Relaxed structures: GaAl2As3

A uniaxial stress strained GaAl2As3 along [100]. Positive strain is tensile. Indices refer to the conventional cell of the ordered crystal (Imm2). On the cubic axes of the simpler crystal in which Al and Ga aren't told apart, [100] is of the type <110>. The atoms and the rest of the lattice relaxed, so that the only stress is the imposed one.

GaAl2As3 (Imm2), -1.2% uniaxial strain along [100], relaxed in PBEsol (GPAW):
{"group": "Imm2", "cell": {"a": 3.978, "b": 12.069, "c": 5.712}, "sites": [["Al", "4d", 0, 0.3333, 0.9993], ["As", "2b", 0, 0.5, 0.7518], ["As", "4d", 0, 0.167, 0.7503], ["Ga", "2a", 0, 0, 0.999]]}

GaAl2As3 (Imm2), -2.4% uniaxial strain along [100], relaxed in PBEsol (GPAW):
{"group": "Imm2", "cell": {"a": 3.929, "b": 12.074, "c": 5.744}, "sites": [["Al", "4d", 0, 0.3333, 0.9984], ["As", "2b", 0, 0.5, 0.7525], ["As", "4d", 0, 0.167, 0.7513], ["Ga", "2a", 0, 0, 0.998]]}

GaAl2As3 (Imm2), -3.6% uniaxial strain along [100], relaxed in PBEsol (GPAW):
{"group": "Imm2", "cell": {"a": 3.881, "b": 12.08, "c": 5.775}, "sites": [["Al", "4d", 0, 0.3333, 0.9974], ["As", "2b", 0, 0.5, 0.7534], ["As", "4d", 0, 0.167, 0.7523], ["Ga", "2a", 0, 0, 0.997]]}

GaAl2As3 (Imm2), -3.6% uniaxial strain along [100], other dimensions held, relaxed in PBEsol (GPAW):
{"group": "Imm2", "cell": {"a": 3.881, "b": 12.065, "c": 5.68}, "sites": [["Al", "4d", 0, 0.3333, 0.9973], ["As", "2b", 0, 0.5, 0.7537], ["As", "4d", 0, 0.1669, 0.7523], ["Ga", "2a", 0, 0, 0.9971]]}
